Crystal record: Mn3VSe8 (P-3m1)

Mn3VSe8 was built from MnS2 (P-3m1) by replacing S by Se, then replacing 25% of the Mn by V in an ordered pattern.

How was it computed?
The DFT code relaxed the cell in r2SCAN+rVV10, with the DFT code's soft PAW datasets, plane waves to 500 eV, Gaussian smearing of 0.1 eV. That geometry also served for the hybrid HSE06. A copy was also relaxed with rVV10.

Computing times, on virtual CPUs of a shared AMD EPYC server
Method | k-points | One run
r2SCAN+rVV10 | 6×5×5 | 67 s on 2 CPUs
rVV10 | 6×5×5 | 2.4 min on 1 CPU
HSE06 | 6×5×5 | 1.7 min on 16 CPUs
PBEsol+DMFT (w2dynamics) | 6×6×6 | not given
One run is the wall time to compute the 12-atom cell from scratch, at fixed geometry with those k-points, plus any analysis of its bands, orbitals and charges, which differs between methods. DMFT's k-points and times are for primitive cells, which can have fewer atoms, and one run covers its bands and all the iterations of its loop.

r2SCAN+rVV10 tends to overstate a metal's moments. The formation energy's elemental references include antiferromagnetic fcc Mn. HSE06 tends to make a metal's bands too wide and its moments too large, so a GGA is often nearer to measurement. Bulk Mn3VSe8 was computed with parallel spins. At its relaxed geometry under rVV10, the lower of two antiparallel starts ends within 15 meV per magnetic atom, so the true order is left open.

Where are the atoms?
The crystal is trigonal (P-3m1). Its primitive cell in POSCAR format:
Mn3VSe8
1.0
0 0 -5.7477
3.5439 6.1383 0
7.0879 0 0
Se V Mn
8 1 3
Direct
0.7523 0.8327 0.8327
0.7523 0.8327 0.3347
0.7523 0.3347 0.8327
0.757 0.3333 0.3333
0.2477 0.1673 0.6653
0.2477 0.1673 0.1673
0.243 0.6667 0.6667
0.2477 0.6653 0.1673
0 0 0
0 0 0.5
0 0.5 0
0 0.5 0.5

What does the calculation predict?
Formation energy (eV/atom): r2SCAN+rVV10 gives −0.736, rVV10 gives −0.478
Spin moment per atom (μB): r2SCAN+rVV10 gives 0.85, HSE06 gives 0.84, rVV10 gives 0.83
Volume per atom (Å³): r2SCAN+rVV10 gives 20.84, rVV10 gives 21.20
Bulk modulus (GPa): rVV10 gives 39

It has no band gap in r2SCAN+rVV10. It has none in HSE06 either. Dynamical mean-field theory (PBEsol+DMFT in w2dynamics; U = 6 eV and J = 0.76 eV on Mn d; U = 4.9 eV and J = 0.64 eV on V d; a static U of 3 eV on Se p) describes the paramagnet at 600 K. Such results depend on U and J, and some true Mott insulators stay metals. The paramagnet is a metal whose carriers scatter strongly off the large moments of Mn, so no mass enhancement is given. It has unscreened d moments of up to 3.1 μB.

What is known of its stability?
At 0 K, r2SCAN+rVV10 finds no imaginary vibration at the zone centre. Its r2SCAN+rVV10 energy of mixing from MnSe2 and VSe2 in the P-3m1 structure is +4 meV/atom.